Relaxed structures: SiC

Biaxial strain was applied to SiC in the (0001) plane. Positive strain is tensile. The atoms and the rest of the lattice relaxed, so that the only stress is the imposed one.

SiC (P3m1), -2% biaxial strain in the (0001) plane, relaxed in HSE06:
{"group": "P3m1", "cell": {"a": 3.012, "c": 52.988}, "sites": [["C", "1a", 0, 0, 0.0832], ["C", "1a", 0, 0, 0.2737], ["C", "1a", 0, 0, 0.3689], ["C", "1a", 0, 0, 0.5594], ["C", "1a", 0, 0, 0.6547], ["C", "1a", 0, 0, 0.7975], ["C", "1a", 0, 0, 0.9879], ["C", "1b", "1/3", "2/3", 0.1308], ["C", "1b", "1/3", "2/3", 0.2261], ["C", "1b", "1/3", "2/3", 0.4165], ["C", "1b", "1/3", "2/3", 0.5118], ["C", "1b", "1/3", "2/3", 0.7023], ["C", "1b", "1/3", "2/3", 0.845], ["C", "1b", "1/3", "2/3", 0.9403], ["C", "1c", "2/3", "1/3", 0.0357], ["C", "1c", "2/3", "1/3", 0.1785], ["C", "1c", "2/3", "1/3", 0.3214], ["C", "1c", "2/3", "1/3", 0.4643], ["C", "1c", "2/3", "1/3", 0.6071], ["C", "1c", "2/3", "1/3", 0.7499], ["C", "1c", "2/3", "1/3", 0.8928], ["Si", "1a", 0, 0, 0.0477], ["Si", "1a", 0, 0, 0.2382], ["Si", "1a", 0, 0, 0.3335], ["Si", "1a", 0, 0, 0.5239], ["Si", "1a", 0, 0, 0.6192], ["Si", "1a", 0, 0, 0.762], ["Si", "1a", 0, 0, 0.9524], ["Si", "1b", "1/3", "2/3", 0.0953], ["Si", "1b", "1/3", "2/3", 0.1906], ["Si", "1b", "1/3", "2/3", 0.3811], ["Si", "1b", "1/3", "2/3", 0.4763], ["Si", "1b", "1/3", "2/3", 0.6668], ["Si", "1b", "1/3", "2/3", 0.8096], ["Si", "1b", "1/3", "2/3", 0.9049], ["Si", "1c", "2/3", "1/3", 0.0001], ["Si", "1c", "2/3", "1/3", 0.143], ["Si", "1c", "2/3", "1/3", 0.2858], ["Si", "1c", "2/3", "1/3", 0.4287], ["Si", "1c", "2/3", "1/3", 0.5716], ["Si", "1c", "2/3", "1/3", 0.7144], ["Si", "1c", "2/3", "1/3", 0.8572]]}

SiC (P3m1), -2% biaxial strain in the (0001) plane, relaxed in PBEsol:
{"group": "P3m1", "cell": {"a": 3.018, "c": 53.103}, "sites": [["C", "1a", 0, 0, 0.0832], ["C", "1a", 0, 0, 0.2736], ["C", "1a", 0, 0, 0.3689], ["C", "1a", 0, 0, 0.5594], ["C", "1a", 0, 0, 0.6547], ["C", "1a", 0, 0, 0.7975], ["C", "1a", 0, 0, 0.9879], ["C", "1b", "1/3", "2/3", 0.1308], ["C", "1b", "1/3", "2/3", 0.2261], ["C", "1b", "1/3", "2/3", 0.4165], ["C", "1b", "1/3", "2/3", 0.5118], ["C", "1b", "1/3", "2/3", 0.7023], ["C", "1b", "1/3", "2/3", 0.845], ["C", "1b", "1/3", "2/3", 0.9403], ["C", "1c", "2/3", "1/3", 0.0356], ["C", "1c", "2/3", "1/3", 0.1785], ["C", "1c", "2/3", "1/3", 0.3214], ["C", "1c", "2/3", "1/3", 0.4643], ["C", "1c", "2/3", "1/3", 0.6071], ["C", "1c", "2/3", "1/3", 0.7499], ["C", "1c", "2/3", "1/3", 0.8928], ["Si", "1a", 0, 0, 0.0477], ["Si", "1a", 0, 0, 0.2382], ["Si", "1a", 0, 0, 0.3335], ["Si", "1a", 0, 0, 0.5239], ["Si", "1a", 0, 0, 0.6192], ["Si", "1a", 0, 0, 0.762], ["Si", "1a", 0, 0, 0.9524], ["Si", "1b", "1/3", "2/3", 0.0953], ["Si", "1b", "1/3", "2/3", 0.1906], ["Si", "1b", "1/3", "2/3", 0.3811], ["Si", "1b", "1/3", "2/3", 0.4764], ["Si", "1b", "1/3", "2/3", 0.6668], ["Si", "1b", "1/3", "2/3", 0.8096], ["Si", "1b", "1/3", "2/3", 0.9049], ["Si", "1c", "2/3", "1/3", 0.0001], ["Si", "1c", "2/3", "1/3", 0.143], ["Si", "1c", "2/3", "1/3", 0.2858], ["Si", "1c", "2/3", "1/3", 0.4287], ["Si", "1c", "2/3", "1/3", 0.5716], ["Si", "1c", "2/3", "1/3", 0.7144], ["Si", "1c", "2/3", "1/3", 0.8572]]}

SiC (P3m1), -2% biaxial strain in the (0001) plane, relaxed in r2SCAN:
{"group": "P3m1", "cell": {"a": 3.017, "c": 53.064}, "sites": [["C", "1a", 0, 0, 0.0832], ["C", "1a", 0, 0, 0.2737], ["C", "1a", 0, 0, 0.369], ["C", "1a", 0, 0, 0.5594], ["C", "1a", 0, 0, 0.6547], ["C", "1a", 0, 0, 0.7975], ["C", "1a", 0, 0, 0.9879], ["C", "1b", "1/3", "2/3", 0.1308], ["C", "1b", "1/3", "2/3", 0.2261], ["C", "1b", "1/3", "2/3", 0.4165], ["C", "1b", "1/3", "2/3", 0.5118], ["C", "1b", "1/3", "2/3", 0.7023], ["C", "1b", "1/3", "2/3", 0.845], ["C", "1b", "1/3", "2/3", 0.9403], ["C", "1c", "2/3", "1/3", 0.0357], ["C", "1c", "2/3", "1/3", 0.1785], ["C", "1c", "2/3", "1/3", 0.3214], ["C", "1c", "2/3", "1/3", 0.4643], ["C", "1c", "2/3", "1/3", 0.6071], ["C", "1c", "2/3", "1/3", 0.7499], ["C", "1c", "2/3", "1/3", 0.8928], ["Si", "1a", 0, 0, 0.0477], ["Si", "1a", 0, 0, 0.2382], ["Si", "1a", 0, 0, 0.3335], ["Si", "1a", 0, 0, 0.5239], ["Si", "1a", 0, 0, 0.6192], ["Si", "1a", 0, 0, 0.762], ["Si", "1a", 0, 0, 0.9524], ["Si", "1b", "1/3", "2/3", 0.0953], ["Si", "1b", "1/3", "2/3", 0.1906], ["Si", "1b", "1/3", "2/3", 0.3811], ["Si", "1b", "1/3", "2/3", 0.4763], ["Si", "1b", "1/3", "2/3", 0.6668], ["Si", "1b", "1/3", "2/3", 0.8096], ["Si", "1b", "1/3", "2/3", 0.9049], ["Si", "1c", "2/3", "1/3", 0.0001], ["Si", "1c", "2/3", "1/3", 0.1429], ["Si", "1c", "2/3", "1/3", 0.2858], ["Si", "1c", "2/3", "1/3", 0.4287], ["Si", "1c", "2/3", "1/3", 0.5716], ["Si", "1c", "2/3", "1/3", 0.7144], ["Si", "1c", "2/3", "1/3", 0.8572]]}

SiC (P3m1), -2% biaxial strain in the (0001) plane, relaxed in r2SCAN+D3(BJ):
{"group": "P3m1", "cell": {"a": 3.007, "c": 52.892}, "sites": [["C", "1a", 0, 0, 0.0832], ["C", "1a", 0, 0, 0.2737], ["C", "1a", 0, 0, 0.3689], ["C", "1a", 0, 0, 0.5594], ["C", "1a", 0, 0, 0.6547], ["C", "1a", 0, 0, 0.7975], ["C", "1a", 0, 0, 0.9879], ["C", "1b", "1/3", "2/3", 0.1308], ["C", "1b", "1/3", "2/3", 0.2261], ["C", "1b", "1/3", "2/3", 0.4165], ["C", "1b", "1/3", "2/3", 0.5118], ["C", "1b", "1/3", "2/3", 0.7023], ["C", "1b", "1/3", "2/3", 0.845], ["C", "1b", "1/3", "2/3", 0.9403], ["C", "1c", "2/3", "1/3", 0.0356], ["C", "1c", "2/3", "1/3", 0.1785], ["C", "1c", "2/3", "1/3", 0.3214], ["C", "1c", "2/3", "1/3", 0.4643], ["C", "1c", "2/3", "1/3", 0.6071], ["C", "1c", "2/3", "1/3", 0.7499], ["C", "1c", "2/3", "1/3", 0.8928], ["Si", "1a", 0, 0, 0.0477], ["Si", "1a", 0, 0, 0.2382], ["Si", "1a", 0, 0, 0.3335], ["Si", "1a", 0, 0, 0.5239], ["Si", "1a", 0, 0, 0.6192], ["Si", "1a", 0, 0, 0.762], ["Si", "1a", 0, 0, 0.9524], ["Si", "1b", "1/3", "2/3", 0.0953], ["Si", "1b", "1/3", "2/3", 0.1906], ["Si", "1b", "1/3", "2/3", 0.3811], ["Si", "1b", "1/3", "2/3", 0.4764], ["Si", "1b", "1/3", "2/3", 0.6668], ["Si", "1b", "1/3", "2/3", 0.8096], ["Si", "1b", "1/3", "2/3", 0.9049], ["Si", "1c", "2/3", "1/3", 0.0001], ["Si", "1c", "2/3", "1/3", 0.143], ["Si", "1c", "2/3", "1/3", 0.2858], ["Si", "1c", "2/3", "1/3", 0.4287], ["Si", "1c", "2/3", "1/3", 0.5716], ["Si", "1c", "2/3", "1/3", 0.7144], ["Si", "1c", "2/3", "1/3", 0.8572]]}

SiC (P3m1), -1% biaxial strain in the (0001) plane, relaxed in HSE06:
{"group": "P3m1", "cell": {"a": 3.043, "c": 52.876}, "sites": [["C", "1a", 0, 0, 0.0833], ["C", "1a", 0, 0, 0.2737], ["C", "1a", 0, 0, 0.369], ["C", "1a", 0, 0, 0.5595], ["C", "1a", 0, 0, 0.6547], ["C", "1a", 0, 0, 0.7975], ["C", "1a", 0, 0, 0.988], ["C", "1b", "1/3", "2/3", 0.1308], ["C", "1b", "1/3", "2/3", 0.2261], ["C", "1b", "1/3", "2/3", 0.4166], ["C", "1b", "1/3", "2/3", 0.5119], ["C", "1b", "1/3", "2/3", 0.7023], ["C", "1b", "1/3", "2/3", 0.8451], ["C", "1b", "1/3", "2/3", 0.9404], ["C", "1c", "2/3", "1/3", 0.0357], ["C", "1c", "2/3", "1/3", 0.1786], ["C", "1c", "2/3", "1/3", 0.3215], ["C", "1c", "2/3", "1/3", 0.4643], ["C", "1c", "2/3", "1/3", 0.6072], ["C", "1c", "2/3", "1/3", 0.7499], ["C", "1c", "2/3", "1/3", 0.8929], ["Si", "1a", 0, 0, 0.0477], ["Si", "1a", 0, 0, 0.2381], ["Si", "1a", 0, 0, 0.3334], ["Si", "1a", 0, 0, 0.5239], ["Si", "1a", 0, 0, 0.6191], ["Si", "1a", 0, 0, 0.7619], ["Si", "1a", 0, 0, 0.9524], ["Si", "1b", "1/3", "2/3", 0.0952], ["Si", "1b", "1/3", "2/3", 0.1905], ["Si", "1b", "1/3", "2/3", 0.381], ["Si", "1b", "1/3", "2/3", 0.4763], ["Si", "1b", "1/3", "2/3", 0.6667], ["Si", "1b", "1/3", "2/3", 0.8095], ["Si", "1b", "1/3", "2/3", 0.9048], ["Si", "1c", "2/3", "1/3", 0], ["Si", "1c", "2/3", "1/3", 0.1429], ["Si", "1c", "2/3", "1/3", 0.2858], ["Si", "1c", "2/3", "1/3", 0.4286], ["Si", "1c", "2/3", "1/3", 0.5715], ["Si", "1c", "2/3", "1/3", 0.7143], ["Si", "1c", "2/3", "1/3", 0.8572]]}

SiC (P3m1), -1% biaxial strain in the (0001) plane, relaxed in PBEsol:
{"group": "P3m1", "cell": {"a": 3.048, "c": 52.981}, "sites": [["C", "1a", 0, 0, 0.0833], ["C", "1a", 0, 0, 0.2737], ["C", "1a", 0, 0, 0.369], ["C", "1a", 0, 0, 0.5595], ["C", "1a", 0, 0, 0.6547], ["C", "1a", 0, 0, 0.7975], ["C", "1a", 0, 0, 0.988], ["C", "1b", "1/3", "2/3", 0.1308], ["C", "1b", "1/3", "2/3", 0.2261], ["C", "1b", "1/3", "2/3", 0.4166], ["C", "1b", "1/3", "2/3", 0.5119], ["C", "1b", "1/3", "2/3", 0.7023], ["C", "1b", "1/3", "2/3", 0.8451], ["C", "1b", "1/3", "2/3", 0.9404], ["C", "1c", "2/3", "1/3", 0.0357], ["C", "1c", "2/3", "1/3", 0.1786], ["C", "1c", "2/3", "1/3", 0.3215], ["C", "1c", "2/3", "1/3", 0.4643], ["C", "1c", "2/3", "1/3", 0.6072], ["C", "1c", "2/3", "1/3", 0.7499], ["C", "1c", "2/3", "1/3", 0.8928], ["Si", "1a", 0, 0, 0.0477], ["Si", "1a", 0, 0, 0.2381], ["Si", "1a", 0, 0, 0.3334], ["Si", "1a", 0, 0, 0.5239], ["Si", "1a", 0, 0, 0.6192], ["Si", "1a", 0, 0, 0.7619], ["Si", "1a", 0, 0, 0.9524], ["Si", "1b", "1/3", "2/3", 0.0952], ["Si", "1b", "1/3", "2/3", 0.1905], ["Si", "1b", "1/3", "2/3", 0.381], ["Si", "1b", "1/3", "2/3", 0.4763], ["Si", "1b", "1/3", "2/3", 0.6667], ["Si", "1b", "1/3", "2/3", 0.8095], ["Si", "1b", "1/3", "2/3", 0.9048], ["Si", "1c", "2/3", "1/3", 0], ["Si", "1c", "2/3", "1/3", 0.1429], ["Si", "1c", "2/3", "1/3", 0.2858], ["Si", "1c", "2/3", "1/3", 0.4286], ["Si", "1c", "2/3", "1/3", 0.5715], ["Si", "1c", "2/3", "1/3", 0.7143], ["Si", "1c", "2/3", "1/3", 0.8572]]}

SiC (P3m1), -1% biaxial strain in the (0001) plane, relaxed in r2SCAN:
{"group": "P3m1", "cell": {"a": 3.048, "c": 52.96}, "sites": [["C", "1a", 0, 0, 0.0833], ["C", "1a", 0, 0, 0.2737], ["C", "1a", 0, 0, 0.369], ["C", "1a", 0, 0, 0.5595], ["C", "1a", 0, 0, 0.6548], ["C", "1a", 0, 0, 0.7975], ["C", "1a", 0, 0, 0.988], ["C", "1b", "1/3", "2/3", 0.1308], ["C", "1b", "1/3", "2/3", 0.2261], ["C", "1b", "1/3", "2/3", 0.4166], ["C", "1b", "1/3", "2/3", 0.5119], ["C", "1b", "1/3", "2/3", 0.7024], ["C", "1b", "1/3", "2/3", 0.8451], ["C", "1b", "1/3", "2/3", 0.9404], ["C", "1c", "2/3", "1/3", 0.0357], ["C", "1c", "2/3", "1/3", 0.1786], ["C", "1c", "2/3", "1/3", 0.3215], ["C", "1c", "2/3", "1/3", 0.4643], ["C", "1c", "2/3", "1/3", 0.6072], ["C", "1c", "2/3", "1/3", 0.7499], ["C", "1c", "2/3", "1/3", 0.8928], ["Si", "1a", 0, 0, 0.0477], ["Si", "1a", 0, 0, 0.2381], ["Si", "1a", 0, 0, 0.3334], ["Si", "1a", 0, 0, 0.5239], ["Si", "1a", 0, 0, 0.6192], ["Si", "1a", 0, 0, 0.7619], ["Si", "1a", 0, 0, 0.9524], ["Si", "1b", "1/3", "2/3", 0.0952], ["Si", "1b", "1/3", "2/3", 0.1905], ["Si", "1b", "1/3", "2/3", 0.381], ["Si", "1b", "1/3", "2/3", 0.4763], ["Si", "1b", "1/3", "2/3", 0.6667], ["Si", "1b", "1/3", "2/3", 0.8095], ["Si", "1b", "1/3", "2/3", 0.9048], ["Si", "1c", "2/3", "1/3", 0], ["Si", "1c", "2/3", "1/3", 0.1429], ["Si", "1c", "2/3", "1/3", 0.2858], ["Si", "1c", "2/3", "1/3", 0.4286], ["Si", "1c", "2/3", "1/3", 0.5715], ["Si", "1c", "2/3", "1/3", 0.7143], ["Si", "1c", "2/3", "1/3", 0.8571]]}

SiC (P3m1), -1% biaxial strain in the (0001) plane, relaxed in r2SCAN+D3(BJ):
{"group": "P3m1", "cell": {"a": 3.038, "c": 52.789}, "sites": [["C", "1a", 0, 0, 0.0833], ["C", "1a", 0, 0, 0.2737], ["C", "1a", 0, 0, 0.369], ["C", "1a", 0, 0, 0.5595], ["C", "1a", 0, 0, 0.6548], ["C", "1a", 0, 0, 0.7975], ["C", "1a", 0, 0, 0.988], ["C", "1b", "1/3", "2/3", 0.1308], ["C", "1b", "1/3", "2/3", 0.2261], ["C", "1b", "1/3", "2/3", 0.4166], ["C", "1b", "1/3", "2/3", 0.5119], ["C", "1b", "1/3", "2/3", 0.7024], ["C", "1b", "1/3", "2/3", 0.8451], ["C", "1b", "1/3", "2/3", 0.9404], ["C", "1c", "2/3", "1/3", 0.0357], ["C", "1c", "2/3", "1/3", 0.1786], ["C", "1c", "2/3", "1/3", 0.3215], ["C", "1c", "2/3", "1/3", 0.4643], ["C", "1c", "2/3", "1/3", 0.6072], ["C", "1c", "2/3", "1/3", 0.7499], ["C", "1c", "2/3", "1/3", 0.8928], ["Si", "1a", 0, 0, 0.0477], ["Si", "1a", 0, 0, 0.2381], ["Si", "1a", 0, 0, 0.3334], ["Si", "1a", 0, 0, 0.5239], ["Si", "1a", 0, 0, 0.6192], ["Si", "1a", 0, 0, 0.7619], ["Si", "1a", 0, 0, 0.9524], ["Si", "1b", "1/3", "2/3", 0.0952], ["Si", "1b", "1/3", "2/3", 0.1905], ["Si", "1b", "1/3", "2/3", 0.381], ["Si", "1b", "1/3", "2/3", 0.4763], ["Si", "1b", "1/3", "2/3", 0.6667], ["Si", "1b", "1/3", "2/3", 0.8095], ["Si", "1b", "1/3", "2/3", 0.9048], ["Si", "1c", "2/3", "1/3", 0], ["Si", "1c", "2/3", "1/3", 0.1429], ["Si", "1c", "2/3", "1/3", 0.2858], ["Si", "1c", "2/3", "1/3", 0.4286], ["Si", "1c", "2/3", "1/3", 0.5715], ["Si", "1c", "2/3", "1/3", 0.7143], ["Si", "1c", "2/3", "1/3", 0.8571]]}

SiC (P3m1), +1% biaxial strain in the (0001) plane, relaxed in r2SCAN+D3(BJ):
{"group": "P3m1", "cell": {"a": 3.1, "c": 52.6}, "sites": [["C", "1a", 0, 0, 0.0834], ["C", "1a", 0, 0, 0.2738], ["C", "1a", 0, 0, 0.3691], ["C", "1a", 0, 0, 0.5596], ["C", "1a", 0, 0, 0.6549], ["C", "1a", 0, 0, 0.7976], ["C", "1a", 0, 0, 0.9881], ["C", "1b", "1/3", "2/3", 0.1309], ["C", "1b", "1/3", "2/3", 0.2262], ["C", "1b", "1/3", "2/3", 0.4167], ["C", "1b", "1/3", "2/3", 0.512], ["C", "1b", "1/3", "2/3", 0.7025], ["C", "1b", "1/3", "2/3", 0.8452], ["C", "1b", "1/3", "2/3", 0.9405], ["C", "1c", "2/3", "1/3", 0.0358], ["C", "1c", "2/3", "1/3", 0.1787], ["C", "1c", "2/3", "1/3", 0.3216], ["C", "1c", "2/3", "1/3", 0.4645], ["C", "1c", "2/3", "1/3", 0.6073], ["C", "1c", "2/3", "1/3", 0.75], ["C", "1c", "2/3", "1/3", 0.893], ["Si", "1a", 0, 0, 0.0476], ["Si", "1a", 0, 0, 0.238], ["Si", "1a", 0, 0, 0.3333], ["Si", "1a", 0, 0, 0.5238], ["Si", "1a", 0, 0, 0.6191], ["Si", "1a", 0, 0, 0.7618], ["Si", "1a", 0, 0, 0.9522], ["Si", "1b", "1/3", "2/3", 0.0951], ["Si", "1b", "1/3", "2/3", 0.1904], ["Si", "1b", "1/3", "2/3", 0.3809], ["Si", "1b", "1/3", "2/3", 0.4762], ["Si", "1b", "1/3", "2/3", 0.6666], ["Si", "1b", "1/3", "2/3", 0.8094], ["Si", "1b", "1/3", "2/3", 0.9047], ["Si", "1c", "2/3", "1/3", 0.1428], ["Si", "1c", "2/3", "1/3", 0.2857], ["Si", "1c", "2/3", "1/3", 0.4285], ["Si", "1c", "2/3", "1/3", 0.5714], ["Si", "1c", "2/3", "1/3", 0.7142], ["Si", "1c", "2/3", "1/3", 0.857], ["Si", "1c", "2/3", "1/3", 0.9999]]}

SiC (P3m1), +2% biaxial strain in the (0001) plane, relaxed in HSE06:
{"group": "P3m1", "cell": {"a": 3.135, "c": 52.564}, "sites": [["C", "1a", 0, 0, 0.0834], ["C", "1a", 0, 0, 0.2739], ["C", "1a", 0, 0, 0.3692], ["C", "1a", 0, 0, 0.5596], ["C", "1a", 0, 0, 0.6549], ["C", "1a", 0, 0, 0.7977], ["C", "1a", 0, 0, 0.9881], ["C", "1b", "1/3", "2/3", 0.131], ["C", "1b", "1/3", "2/3", 0.2263], ["C", "1b", "1/3", "2/3", 0.4167], ["C", "1b", "1/3", "2/3", 0.512], ["C", "1b", "1/3", "2/3", 0.7025], ["C", "1b", "1/3", "2/3", 0.8452], ["C", "1b", "1/3", "2/3", 0.9405], ["C", "1c", "2/3", "1/3", 0.0359], ["C", "1c", "2/3", "1/3", 0.1788], ["C", "1c", "2/3", "1/3", 0.3216], ["C", "1c", "2/3", "1/3", 0.4645], ["C", "1c", "2/3", "1/3", 0.6074], ["C", "1c", "2/3", "1/3", 0.7501], ["C", "1c", "2/3", "1/3", 0.893], ["Si", "1a", 0, 0, 0.0475], ["Si", "1a", 0, 0, 0.2379], ["Si", "1a", 0, 0, 0.3332], ["Si", "1a", 0, 0, 0.5237], ["Si", "1a", 0, 0, 0.619], ["Si", "1a", 0, 0, 0.7617], ["Si", "1a", 0, 0, 0.9522], ["Si", "1b", "1/3", "2/3", 0.0951], ["Si", "1b", "1/3", "2/3", 0.1904], ["Si", "1b", "1/3", "2/3", 0.3808], ["Si", "1b", "1/3", "2/3", 0.4761], ["Si", "1b", "1/3", "2/3", 0.6666], ["Si", "1b", "1/3", "2/3", 0.8093], ["Si", "1b", "1/3", "2/3", 0.9046], ["Si", "1c", "2/3", "1/3", 0.1427], ["Si", "1c", "2/3", "1/3", 0.2856], ["Si", "1c", "2/3", "1/3", 0.4285], ["Si", "1c", "2/3", "1/3", 0.5714], ["Si", "1c", "2/3", "1/3", 0.7142], ["Si", "1c", "2/3", "1/3", 0.857], ["Si", "1c", "2/3", "1/3", 0.9999]]}

SiC (P3m1), +2% biaxial strain in the (0001) plane, relaxed in PBEsol:
{"group": "P3m1", "cell": {"a": 3.141, "c": 52.647}, "sites": [["C", "1a", 0, 0, 0.0834], ["C", "1a", 0, 0, 0.2739], ["C", "1a", 0, 0, 0.3692], ["C", "1a", 0, 0, 0.5596], ["C", "1a", 0, 0, 0.6549], ["C", "1a", 0, 0, 0.7977], ["C", "1a", 0, 0, 0.9881], ["C", "1b", "1/3", "2/3", 0.131], ["C", "1b", "1/3", "2/3", 0.2263], ["C", "1b", "1/3", "2/3", 0.4167], ["C", "1b", "1/3", "2/3", 0.5121], ["C", "1b", "1/3", "2/3", 0.7025], ["C", "1b", "1/3", "2/3", 0.8452], ["C", "1b", "1/3", "2/3", 0.9405], ["C", "1c", "2/3", "1/3", 0.0359], ["C", "1c", "2/3", "1/3", 0.1788], ["C", "1c", "2/3", "1/3", 0.3217], ["C", "1c", "2/3", "1/3", 0.4645], ["C", "1c", "2/3", "1/3", 0.6074], ["C", "1c", "2/3", "1/3", 0.7501], ["C", "1c", "2/3", "1/3", 0.893], ["Si", "1a", 0, 0, 0.0475], ["Si", "1a", 0, 0, 0.2379], ["Si", "1a", 0, 0, 0.3332], ["Si", "1a", 0, 0, 0.5237], ["Si", "1a", 0, 0, 0.619], ["Si", "1a", 0, 0, 0.7617], ["Si", "1a", 0, 0, 0.9522], ["Si", "1b", "1/3", "2/3", 0.0951], ["Si", "1b", "1/3", "2/3", 0.1904], ["Si", "1b", "1/3", "2/3", 0.3808], ["Si", "1b", "1/3", "2/3", 0.4761], ["Si", "1b", "1/3", "2/3", 0.6666], ["Si", "1b", "1/3", "2/3", 0.8093], ["Si", "1b", "1/3", "2/3", 0.9046], ["Si", "1c", "2/3", "1/3", 0.1427], ["Si", "1c", "2/3", "1/3", 0.2856], ["Si", "1c", "2/3", "1/3", 0.4285], ["Si", "1c", "2/3", "1/3", 0.5714], ["Si", "1c", "2/3", "1/3", 0.7142], ["Si", "1c", "2/3", "1/3", 0.857], ["Si", "1c", "2/3", "1/3", 0.9999]]}

SiC (P3m1), +2% biaxial strain in the (0001) plane, relaxed in r2SCAN:
{"group": "P3m1", "cell": {"a": 3.14, "c": 52.683}, "sites": [["C", "1a", 0, 0, 0.0834], ["C", "1a", 0, 0, 0.2738], ["C", "1a", 0, 0, 0.3692], ["C", "1a", 0, 0, 0.5596], ["C", "1a", 0, 0, 0.6549], ["C", "1a", 0, 0, 0.7977], ["C", "1a", 0, 0, 0.9881], ["C", "1b", "1/3", "2/3", 0.131], ["C", "1b", "1/3", "2/3", 0.2263], ["C", "1b", "1/3", "2/3", 0.4167], ["C", "1b", "1/3", "2/3", 0.512], ["C", "1b", "1/3", "2/3", 0.7025], ["C", "1b", "1/3", "2/3", 0.8452], ["C", "1b", "1/3", "2/3", 0.9405], ["C", "1c", "2/3", "1/3", 0.0359], ["C", "1c", "2/3", "1/3", 0.1788], ["C", "1c", "2/3", "1/3", 0.3216], ["C", "1c", "2/3", "1/3", 0.4645], ["C", "1c", "2/3", "1/3", 0.6074], ["C", "1c", "2/3", "1/3", 0.7501], ["C", "1c", "2/3", "1/3", 0.893], ["Si", "1a", 0, 0, 0.0475], ["Si", "1a", 0, 0, 0.238], ["Si", "1a", 0, 0, 0.3333], ["Si", "1a", 0, 0, 0.5237], ["Si", "1a", 0, 0, 0.619], ["Si", "1a", 0, 0, 0.7618], ["Si", "1a", 0, 0, 0.9522], ["Si", "1b", "1/3", "2/3", 0.0951], ["Si", "1b", "1/3", "2/3", 0.1904], ["Si", "1b", "1/3", "2/3", 0.3808], ["Si", "1b", "1/3", "2/3", 0.4762], ["Si", "1b", "1/3", "2/3", 0.6666], ["Si", "1b", "1/3", "2/3", 0.8093], ["Si", "1b", "1/3", "2/3", 0.9046], ["Si", "1c", "2/3", "1/3", 0.1428], ["Si", "1c", "2/3", "1/3", 0.2856], ["Si", "1c", "2/3", "1/3", 0.4285], ["Si", "1c", "2/3", "1/3", 0.5714], ["Si", "1c", "2/3", "1/3", 0.7142], ["Si", "1c", "2/3", "1/3", 0.857], ["Si", "1c", "2/3", "1/3", 0.9999]]}

SiC (P3m1), +2% biaxial strain in the (0001) plane, relaxed in r2SCAN+D3(BJ):
{"group": "P3m1", "cell": {"a": 3.13, "c": 52.511}, "sites": [["C", "1a", 0, 0, 0.0834], ["C", "1a", 0, 0, 0.2738], ["C", "1a", 0, 0, 0.3692], ["C", "1a", 0, 0, 0.5596], ["C", "1a", 0, 0, 0.6549], ["C", "1a", 0, 0, 0.7977], ["C", "1a", 0, 0, 0.9881], ["C", "1b", "1/3", "2/3", 0.131], ["C", "1b", "1/3", "2/3", 0.2263], ["C", "1b", "1/3", "2/3", 0.4167], ["C", "1b", "1/3", "2/3", 0.512], ["C", "1b", "1/3", "2/3", 0.7025], ["C", "1b", "1/3", "2/3", 0.8452], ["C", "1b", "1/3", "2/3", 0.9405], ["C", "1c", "2/3", "1/3", 0.0359], ["C", "1c", "2/3", "1/3", 0.1788], ["C", "1c", "2/3", "1/3", 0.3216], ["C", "1c", "2/3", "1/3", 0.4645], ["C", "1c", "2/3", "1/3", 0.6074], ["C", "1c", "2/3", "1/3", 0.7501], ["C", "1c", "2/3", "1/3", 0.893], ["Si", "1a", 0, 0, 0.0475], ["Si", "1a", 0, 0, 0.238], ["Si", "1a", 0, 0, 0.3333], ["Si", "1a", 0, 0, 0.5237], ["Si", "1a", 0, 0, 0.619], ["Si", "1a", 0, 0, 0.7617], ["Si", "1a", 0, 0, 0.9522], ["Si", "1b", "1/3", "2/3", 0.0951], ["Si", "1b", "1/3", "2/3", 0.1904], ["Si", "1b", "1/3", "2/3", 0.3808], ["Si", "1b", "1/3", "2/3", 0.4761], ["Si", "1b", "1/3", "2/3", 0.6666], ["Si", "1b", "1/3", "2/3", 0.8093], ["Si", "1b", "1/3", "2/3", 0.9046], ["Si", "1c", "2/3", "1/3", 0.1427], ["Si", "1c", "2/3", "1/3", 0.2856], ["Si", "1c", "2/3", "1/3", 0.4285], ["Si", "1c", "2/3", "1/3", 0.5714], ["Si", "1c", "2/3", "1/3", 0.7142], ["Si", "1c", "2/3", "1/3", 0.857], ["Si", "1c", "2/3", "1/3", 0.9999]]}

SiC (P3m1), +2% biaxial strain in the (0001) plane, other dimensions held, relaxed in HSE06:
{"group": "P3m1", "cell": {"a": 3.135, "c": 52.766}, "sites": [["C", "1a", 0, 0, 0.0834], ["C", "1a", 0, 0, 0.2738], ["C", "1a", 0, 0, 0.3691], ["C", "1a", 0, 0, 0.5596], ["C", "1a", 0, 0, 0.6549], ["C", "1a", 0, 0, 0.7977], ["C", "1a", 0, 0, 0.9881], ["C", "1b", "1/3", "2/3", 0.131], ["C", "1b", "1/3", "2/3", 0.2263], ["C", "1b", "1/3", "2/3", 0.4167], ["C", "1b", "1/3", "2/3", 0.512], ["C", "1b", "1/3", "2/3", 0.7025], ["C", "1b", "1/3", "2/3", 0.8452], ["C", "1b", "1/3", "2/3", 0.9405], ["C", "1c", "2/3", "1/3", 0.0359], ["C", "1c", "2/3", "1/3", 0.1787], ["C", "1c", "2/3", "1/3", 0.3216], ["C", "1c", "2/3", "1/3", 0.4645], ["C", "1c", "2/3", "1/3", 0.6074], ["C", "1c", "2/3", "1/3", 0.7501], ["C", "1c", "2/3", "1/3", 0.893], ["Si", "1a", 0, 0, 0.0475], ["Si", "1a", 0, 0, 0.238], ["Si", "1a", 0, 0, 0.3333], ["Si", "1a", 0, 0, 0.5237], ["Si", "1a", 0, 0, 0.619], ["Si", "1a", 0, 0, 0.7618], ["Si", "1a", 0, 0, 0.9522], ["Si", "1b", "1/3", "2/3", 0.0951], ["Si", "1b", "1/3", "2/3", 0.1904], ["Si", "1b", "1/3", "2/3", 0.3808], ["Si", "1b", "1/3", "2/3", 0.4761], ["Si", "1b", "1/3", "2/3", 0.6666], ["Si", "1b", "1/3", "2/3", 0.8093], ["Si", "1b", "1/3", "2/3", 0.9046], ["Si", "1c", "2/3", "1/3", 0.1428], ["Si", "1c", "2/3", "1/3", 0.2856], ["Si", "1c", "2/3", "1/3", 0.4285], ["Si", "1c", "2/3", "1/3", 0.5714], ["Si", "1c", "2/3", "1/3", 0.7142], ["Si", "1c", "2/3", "1/3", 0.857], ["Si", "1c", "2/3", "1/3", 0.9999]]}
